Crystal record: Na3TaSe3Te (Cmc21)

Na3TaSe3Te was derived from Rb3NbSe3Te (R3m) by rearranging the Se and Te atoms into a pattern of space group Cm, then replacing Nb by Ta, then replacing Rb by Na.

The geometry is from HSE06 (VASP, 450 eV cutoff) under symmetry constraints. Values from r2SCAN (VASP) and the machine-learned potential PET-OMat-S follow a separate relaxation.

Computing times, on virtual CPUs of a shared Intel Xeon server
Method | k-points | One run
HSE06 (VASP) | 2×2×2 | 4.4 min on 12 CPUs
r2SCAN (VASP) | 3×3×3 | 7.2 min on 1 CPU
MN15-L (VASP) | 3×3×3 | 14 min on 4 CPUs
HSE12s (VASP) | 2×2×2 | 3.7 min on 12 CPUs
PET-OMat-S | n/a | under 1 s on 1 CPU
One run is the wall time to compute the 16-atom cell from scratch, at fixed geometry with those k-points, plus any analysis of its bands, orbitals and charges, which differs between methods. Semilocal runs correct the energies, forces and stresses of HSE06 (VASP) for a coarse k-mesh, and a single run's time leaves them out.

Spin-orbit coupling is left out of the properties listed below, though the crystal holds Te. The HSE06 k-mesh is coarse, which can put its gap about 0.05 eV off.

The crystal is orthorhombic (Cmc21). Its primitive cell in POSCAR format:
Na3TaSe3Te
1.0
5.4617 -2.8682 4.6358
-5.3343 -3.0798 4.3792
-0.2469 -6.1641 -4.6358
Se Te Na Ta
6 2 6 2
Direct
0.1622 0.4955 0.469
0.6062 0.9955 0.0249
0.531 0.4955 0.8378
0.9751 0.9955 0.3938
0.4843 0.094 0.5157
0.653 0.594 0.347
0.0156 0.6568 0.9844
0.1216 0.1568 0.8784
0.8215 0.344 0.6232
0.3158 0.844 0.2396
0.3768 0.344 0.1785
0.7604 0.844 0.6842
0.2843 0.8069 0.7157
0.8529 0.3069 0.1471
0.3292 0.3123 0.6708
0.808 0.8123 0.192

Property | Method and value
Band gap (eV) | HSE06 gives 1.95, r2SCAN gives 1.51
Formation energy (eV/atom) | HSE06 gives −1.006, r2SCAN gives −1.075, PET-OMat-S gives −0.893
Volume per atom (Å³) | HSE06 gives 28.02, r2SCAN gives 27.77, PET-OMat-S gives 28.50
Harmonic-mean electron mass (m_e) | r2SCAN gives 1.099

In HSE06 the gap is direct; the valence edge is mainly Te p and Se p; the conduction edge is mainly Ta d.

At 0 K, PET-OMat-S finds a vibration that is very soft or unstable.